Relaxed structures: BaCaZr2O6

The crystal structure of BaCaZr2O6 was changed from P4/mmm to Imm2 or Cmmm. The composition was held, and the atoms and the lattice relaxed within each structure's symmetry.

BaCaZr2O6 (Cmmm), unstable to distortion according to a learned potential, relaxed in PBE (VASP):
{"group": "Cmmm", "cell": {"a": 8.224, "b": 8.36, "c": 4.209}, "sites": [["Ba", "2c", 0, 0.5, 0.5], ["Ca", "2d", 0, 0, 0.5], ["O", "4f", 0.25, 0.25, 0.5], ["O", "4g", 0.1963, 0, 0], ["O", "4i", 0, 0.2932, 0], ["Zr", "4e", 0.25, 0.25, 0]]}
